Computed properties of Ca2Au2Cu3 (C2/m)

Ca2Au2Cu3 was modelled from Ca2Au2Ag3 (C2/m) by replacing Ag by Cu.

Method
Structure relaxed by r2SCAN in the program VASP. Relaxed separately: PBEsol (GPAW), the machine-learned potential PET-MAD-S 1.6 and BEEF-vdW (VASP).

Computing times, on virtual CPUs of a shared Intel Xeon server
Method | k-points | One run
r2SCAN (VASP) | 9×9×5 | not given
PBEsol (GPAW) | 9×9×5 | 2.2 min on 4 CPUs
BEEF-vdW (VASP) | 9×9×5 | not given
PET-MAD-S 1.6 | n/a | under 1 s on 1 CPU
One run is the wall time to compute the 7-atom cell from scratch, at fixed geometry with those k-points, plus any analysis of its bands, orbitals and charges, which differs between methods.

BEEF-vdW is a GGA with nonlocal correlation for dispersion forces, fitted with surface chemistry in mind. The density of states is a broadened average over interpolated bands, and can be 20% or more from the value at the Fermi level itself.

Structure
data_Ca2Au2Cu3
_symmetry_space_group_name_H-M 'C2/m'
_symmetry_Int_Tables_number 12
_cell_length_a 10.041
_cell_length_b 4.397
_cell_length_c 6.43
_cell_angle_alpha 90
_cell_angle_beta 111.57
_cell_angle_gamma 90
loop_
_atom_site_label
_atom_site_fract_x
_atom_site_fract_y
_atom_site_fract_z
Ca1 0.3491 0 0.2435
Cu1 0 0 0
Cu2 0.0959 0 0.4198
Au1 0.6401 0 0.2276

Properties
Method | Formation energy (eV/atom) | Volume per atom (Å³) | Bulk modulus (GPa) | Density of states at E_F (states/eV per atom)
r2SCAN | −0.383 | 18.86 | n/a | 0.29
PBEsol | −0.350 | 18.48 | n/a | 0.31
PET-MAD-S 1.6 | −0.376 | 18.82 | 72 | n/a
BEEF-vdW | −0.382 | 20.16 | n/a | 0.30

It has no band gap in r2SCAN.

Stability
At 0 K, PET-MAD-S 1.6 finds no imaginary vibration in a supercell of 56 atoms.